Relaxed structures: TaNbV3Mn

Biaxial strain was applied to TaNbV3Mn in the (0001) plane. Positive strain is tensile. Indices refer to the conventional cell of the ordered crystal (R3m). On the cubic axes of the simpler crystal in which V and Mn aren't told apart, (0001) is of the type {111}. The atoms and the rest of the lattice relaxed, so that the only stress is the imposed one.

TaNbV3Mn (R3m), -2% biaxial strain in the (0001) plane, relaxed in PBE (VASP):
{"group": "R3m", "cell": {"a": 4.942, "c": 12.244}, "sites": [["Mn", "3a", 0, 0, 0.0001], ["Nb", "3a", 0, 0, 0.6261], ["Ta", "3a", 0, 0, 0.3738], ["V", "9b", 0.0001, 0.5, 0.5]]}

TaNbV3Mn (R3m), -1% biaxial strain in the (0001) plane, relaxed in PBE (VASP):
{"group": "R3m", "cell": {"a": 4.992, "c": 12.12}, "sites": [["Mn", "3a", 0, 0, 0.9999], ["Nb", "3a", 0, 0, 0.3742], ["Ta", "3a", 0, 0, 0.6259], ["V", "9b", 0.1667, 0.3334, 0.8334]]}

TaNbV3Mn (R3m), +1% biaxial strain in the (0001) plane, relaxed in PBE (VASP):
{"group": "R3m", "cell": {"a": 5.093, "c": 11.877}, "sites": [["Mn", "3a", 0, 0, 0.9999], ["Nb", "3a", 0, 0, 0.3747], ["Ta", "3a", 0, 0, 0.6252], ["V", "9b", 0.1667, 0.3334, 0.8334]]}

TaNbV3Mn (R3m), +2% biaxial strain in the (0001) plane, relaxed in PBE (VASP):
{"group": "R3m", "cell": {"a": 5.143, "c": 11.754}, "sites": [["Mn", "3a", 0, 0, 0.9999], ["Nb", "3a", 0, 0, 0.3749], ["Ta", "3a", 0, 0, 0.6249], ["V", "9b", 0.1667, 0.3334, 0.8334]]}

TaNbV3Mn (R3m), +2% biaxial strain in the (0001) plane, other dimensions held, relaxed in PBE (VASP):
{"group": "R3m", "cell": {"a": 5.143, "c": 11.998}, "sites": [["Mn", "3a", 0, 0, 0.9999], ["Nb", "3a", 0, 0, 0.3747], ["Ta", "3a", 0, 0, 0.6252], ["V", "9b", 0.1667, 0.3333, 0.8334]]}
